Relaxed structures: PdSbS

Films of PdSbS with (001) faces were cut to different thicknesses. Each has the bulk's composition, and bare surfaces. The in-plane lattice was held at the bulk's, and all atoms relaxed.

PdSbS (P213), relaxed in PBE (VASP):
{"group": "P2_13", "cell": {"a": 6.267}, "sites": [["Pd", "4a", 0.0111, 0.0111, 0.0111], ["S", "4a", 0.1117, 0.8883, 0.3883], ["Sb", "4a", 0.1209, 0.6209, 0.8791]]}

The (001) surface of PdSbS (P213), 6.3 Å film, relaxed in PBE (VASP):
12
Lattice="6.2665 0 0 0 6.2665 0 0 0 17.6489" pbc="T T F"
Sb 3.94 3.963 6.521
S 5.496 0.75 6.619
Pd 6.26 2.99 7.32
Pd 3.259 0.064 7.401
S 2.412 2.395 7.69
Sb 0.769 5.503 7.836
Sb 5.497 2.37 9.812
S 3.854 5.529 9.959
Pd 3.008 3.198 10.248
Pd 0.007 6.123 10.329
S 0.77 3.883 11.03
Sb 2.327 0.83 11.128

The (001) surface of PdSbS (P213), 9.4 Å film, relaxed in PBE (VASP):
18
Lattice="6.2665 0 0 0 6.2665 0 0 0 20.7821" pbc="T T F"
Sb 3.908 4.217 6.495
S 5.449 1.012 6.654
Pd 6.259 3.252 7.323
Pd 3.25 0.315 7.478
S 2.437 2.657 7.849
Sb 0.738 5.724 7.842
Sb 5.547 2.395 9.712
S 3.91 5.541 9.714
Pd 3.095 3.224 10.353
Pd 6.228 6.176 10.429
Sb 2.414 0.738 11.07
S 0.777 3.858 11.068
S 5.57 0.476 12.933
Sb 3.871 3.675 12.94
Pd 0.117 2.818 13.304
Pd 3.126 6.148 13.459
S 2.316 2.121 14.128
Sb 0.775 5.183 14.287

The (001) surface of PdSbS (P213), 12.5 Å film, relaxed in PBE (VASP):
24
Lattice="6.2665 0 0 0 6.2665 0 0 0 23.9154" pbc="T T F"
Sb 3.946 4.075 6.485
S 5.511 0.851 6.614
Pd 0.042 3.13 7.298
Pd 3.284 0.183 7.427
S 2.482 2.517 7.825
Sb 0.769 5.604 7.862
Sb 5.528 2.29 9.679
S 3.901 5.415 9.73
Pd 3.089 3.092 10.36
Pd 6.224 6.077 10.444
Sb 2.409 0.632 11.109
S 0.73 3.733 11.147
S 5.537 0.6 12.769
Sb 3.857 3.765 12.807
Pd 0.042 2.944 13.471
Pd 3.178 6.225 13.555
S 2.365 2.282 14.185
Sb 0.739 5.423 14.237
Sb 5.498 2.47 16.053
S 3.785 5.651 16.09
Pd 2.983 3.316 16.489
Pd 6.225 6.263 16.617
S 0.755 3.984 17.301
Sb 2.32 0.942 17.431
